Trigonal Ir2CoAl4 from first principles

The starting structure is a calculated one from the Alexandria database (agm005984319).

Our DFT code relaxed the cell in r2SCAN, with our DFT code's soft PAW datasets, plane waves to 500 eV, Gaussian smearing of 0.1 eV. That geometry also served for the hybrid HSE06 (our DFT code) and the hybrid HISS+SOC (our DFT code). A copy was also relaxed with PBEsol (our DFT code).

Computing times, on virtual CPUs of a shared AMD EPYC server
Method | k-points | One run
r2SCAN (our DFT code) | 10×10×10 | 69 s on 1 CPU
r2SCAN (VASP) | 10×10×10 | not given
PBEsol (our DFT code) | 10×10×10 | 37 s on 1 CPU
r2SCAN+rVV10 (our DFT code) | 10×10×10 | 35 s on 1 CPU
HSE06 (our DFT code) | 10×10×10 | 90 s on 12 CPUs
HISS+SOC (our DFT code) | 10×10×10 | 14 min on 16 CPUs
PBEsol+DMFT (w2dynamics) | 10×10×10 | not given
One run is the wall time to compute the 7-atom cell from scratch, at fixed geometry with those k-points, plus any analysis of its bands, orbitals and charges, which differs between methods. DMFT's k-points and times are for primitive cells, which can have fewer atoms, and one run covers its bands and all the iterations of its loop.

The properties listed below are for a state with no moment on Co. HSE06 tends to make a metal's bands too wide and its moments too large, so a GGA is often nearer to measurement. HISS+SOC tends to make a metal's bands too wide and its moments too large, so a GGA is often nearer to measurement. HISS is a doubly range-separated hybrid on PBE, with exact exchange only at middle range. The density of states is a broadened average over interpolated bands, and can be 20% or more from the value at the Fermi level itself.

The crystal is trigonal, R-3m (No. 166, hexagonal axes), with a = 4.161 Å, c = 19.977 Å. Its sites are Al 6c (0, 0, 0.1282), 6c (0, 0, 0.3815); Co 3a (0, 0, 0); Ir 6c (0, 0, 0.2543).

Property | Method and value
Formation energy (eV/atom) | r2SCAN gives −0.788, PBEsol gives −0.729
Volume per atom (Å³) | r2SCAN gives 14.26, PBEsol gives 14.21
Bulk modulus (GPa) | PBEsol gives 183
Density of states at E_F (states/eV per atom) | r2SCAN gives 0.52, HSE06 gives 0.42, PBEsol gives 0.54, HISS+SOC gives 0.35
Shear modulus (GPa) | PBEsol gives 76
Debye temperature from elasticity (K) | PBEsol gives 394
Highest phonon at Γ (cm⁻¹) | PBEsol gives 368

It has no band gap in r2SCAN, and the states at the Fermi level are mainly Co d and Ir d. It has none in HSE06 or HISS+SOC either. The machine-learned potential SevenNet-l3i5 disagrees on the shear modulus, giving 44 GPa. Dynamical mean-field theory (PBEsol+DMFT in w2dynamics; U = 7.3 eV and J = 0.88 eV on Co d) describes the paramagnet at 600 K. Such results depend on U and J. The paramagnet is a Fermi liquid. It has a mass enhancement of 1.2 and no large unscreened d moment.

At 0 K, PBEsol finds no imaginary vibration at the zone centre.